Computed properties of Ir2Pt3Cu2 (R3m)

This crystal was modelled from Co2Pt3Cu2 (R3m; itself made from Cu by substitution) by replacing Co by Ir.

Structure relaxed by PBEsol in the program Quantum ESPRESSO. Relaxed separately: the machine-learned potential PET-OMat-S.

Computing times, on virtual CPUs of a shared AMD EPYC server
Method | k-points | One run
PBEsol (Quantum ESPRESSO) | 16×16×16 | 15 min on 16 CPUs
r2SCAN (VASP) | 16×16×16 | not given
rMS-RPBEl (VASP) | 16×16×16 | not given
PET-OMat-S | n/a | under 1 s on 1 CPU
One run is the wall time to compute the 7-atom cell from scratch, at fixed geometry with those k-points, plus any analysis of its bands, orbitals and charges, which differs between methods.

The density of states is a broadened average over interpolated bands, and can be 20% or more from the value at the Fermi level itself.

The crystal is trigonal (R3m). Its primitive cell in extended XYZ format, in Å:
7
Lattice="1.3589 2.3536 0 -1.3589 2.3536 0 0 -1.5691 15.1302" pbc="T T T"
Ir 0 0 6.658
Ir 0 3.138 2.202
Cu 0 1.569 10.657
Cu 0 3.138 8.734
Pt 0 3.138 15.095
Pt 0 0 12.752
Pt 0 1.569 4.422

At 0 K, PET-OMat-S finds no imaginary vibration at the zone centre. In PBEsol it is unstable against its elements.

Method | Formation energy (eV/atom) | Volume per atom (Å³) | Bulk modulus (GPa) | Density of states at E_F (states/eV per atom)
PBEsol | 0.046 | 13.83 | n/a | 1.10
PET-OMat-S | 0.033 | 14.36 | 228 | n/a

It has no band gap in PBEsol, and the states at the Fermi level are mainly Pt d and Ir d.